Monoclinic NbW3S5Te3 from first principles

NbW3S5Te3 was modelled from W4S5Te3 (Cm; itself made from WS2 by substitution) by replacing 25% of the W by Nb in an ordered pattern.

Method
We optimised the atoms and lattice with plane-wave PBE+D3(BJ), keeping the symmetry.

Computing times, on virtual CPUs of a shared Intel Xeon (Granite Rapids) server
Method | k-points | One run
PBE+D3(BJ) | 9×6×9 | 3.6 min on 4 CPUs
r2SCAN+D3(BJ) | 9×6×9 | 8.6 min on 6 CPUs
One run is the wall time to compute the 12-atom cell from scratch, at fixed geometry with those k-points, plus any analysis of its bands, orbitals and charges, which differs between methods.

The density of states is a broadened average over interpolated bands, and can be 20% or more from the value at the Fermi level itself. The orbitals' densities at the program's own Fermi level add up to more than the PBE+D3(BJ) density of states. Two such values in three are over 10% too low, and some by half. The formation energy's elemental references include the S8 molecule.

Structure
The crystal is monoclinic (Cm). Its primitive cell in fractional coordinates:
a, b, c = 3.262, 5.693, 13.417 Å; α, β, γ = 99.51°, 96.98°, 90°
S 0.568 0.8832 0.1359
S 0.9346 0.6147 0.8692
S 0.3203 0.0256 0.6406
S 0.4371 0.1156 0.8742
S 0.1826 0.4799 0.3652
Te 0.8035 0.5117 0.6069
Te 0.7011 0.9882 0.4023
Te 0.0469 0.3793 0.0938
Nb 0.6256 0.2643 0.2511
W 0.8782 0.2325 0.7564
W 0.1243 0.7627 0.2485
W 0.3779 0.7424 0.7558

Properties
Property | PBE+D3(BJ)
Formation energy (eV/atom) | −0.675
Volume per atom (Å³) | 20.32
Density of states within 0.4 eV of E_F (states/eV per atom) | 0.25

It has no band gap in PBE+D3(BJ), and the states at the Fermi level are mainly Nb d, W d and Te p.

Stability
Its PBE+D3(BJ) energy of mixing from W4S5Te3 and Nb4S5Te3 in the Cm structure is +5 meV/atom.